Relaxed structures: CdSe

The outermost plane of Se on both faces of a (110) film of CdSe was replaced by S or Te. The film has 8 atoms in its cell. They relaxed, at the in-plane lattice that an earlier step gave it.

A (110) film of CdSe, about 9 Å thick, relaxed in PBE (our DFT code):
8
Lattice="6.1841 0 0 0 4.3729 0 0 0 19.5783" pbc="T T F"
Se 1.584 0 6.293
Cd 2.8 2.186 7.06
Cd 0.127 0 8.498
Se 4.764 2.186 8.799
Se 1.672 0 10.779
Cd 3.219 2.186 11.08
Cd 5.892 0 12.519
Se 4.676 2.186 13.286

A (110) film of CdSe, about 9 Å thick, relaxed in r2SCAN (VASP):
8
Lattice="6.1841 0 0 0 4.3729 0 0 0 19.5783" pbc="T T F"
Se 1.6 0 6.359
Cd 2.784 2.186 7.123
Cd 0.117 0 8.525
Se 4.775 2.186 8.812
Se 1.683 0 10.766
Cd 3.209 2.186 11.053
Cd 5.876 0 12.455
Se 4.692 2.186 13.219

A (110) film of CdSe, about 9 Å thick, with S for the outermost Se, relaxed in PBE (our DFT code):
8
Lattice="6.1841 0 0 0 4.3729 0 0 0 19.9707" pbc="T T F"
S 1.644 0 6.685
Cd 2.737 2.186 7.279
Cd 0.13 0 8.712
Se 4.765 2.186 8.963
Se 1.673 0 11.008
Cd 3.222 2.186 11.259
Cd 5.829 0 12.692
S 4.737 2.186 13.286

A (110) film of CdSe, about 9 Å thick, with S for the outermost Se, relaxed in r2SCAN (VASP):
8
Lattice="6.1841 0 0 0 4.3729 0 0 0 19.9707" pbc="T T F"
S 1.659 0 6.748
Cd 2.721 2.186 7.344
Cd 0.121 0 8.74
Se 4.777 2.186 8.975
Se 1.685 0 10.996
Cd 3.213 2.186 11.231
Cd 5.813 0 12.627
S 4.751 2.186 13.223

A (110) film of CdSe, about 9 Å thick, with Te for the outermost Se, relaxed in PBE (our DFT code):
8
Lattice="6.1841 0 0 0 4.3729 0 0 0 19.9707" pbc="T T F"
Te 1.516 0 6.226
Cd 2.895 2.186 7.221
Cd 0.108 0 8.661
Se 4.757 2.186 9.044
Se 1.665 0 10.927
Cd 3.2 2.186 11.309
Cd 5.987 0 12.75
Te 4.608 2.186 13.745

A (110) film of CdSe, about 9 Å thick, with Te for the outermost Se, relaxed in r2SCAN (VASP):
8
Lattice="6.1841 0 0 0 4.3729 0 0 0 19.9707" pbc="T T F"
Te 1.53 0 6.287
Cd 2.879 2.186 7.283
Cd 0.098 0 8.687
Se 4.768 2.186 9.06
Se 1.676 0 10.91
Cd 3.19 2.186 11.284
Cd 5.971 0 12.687
Te 4.623 2.186 13.683
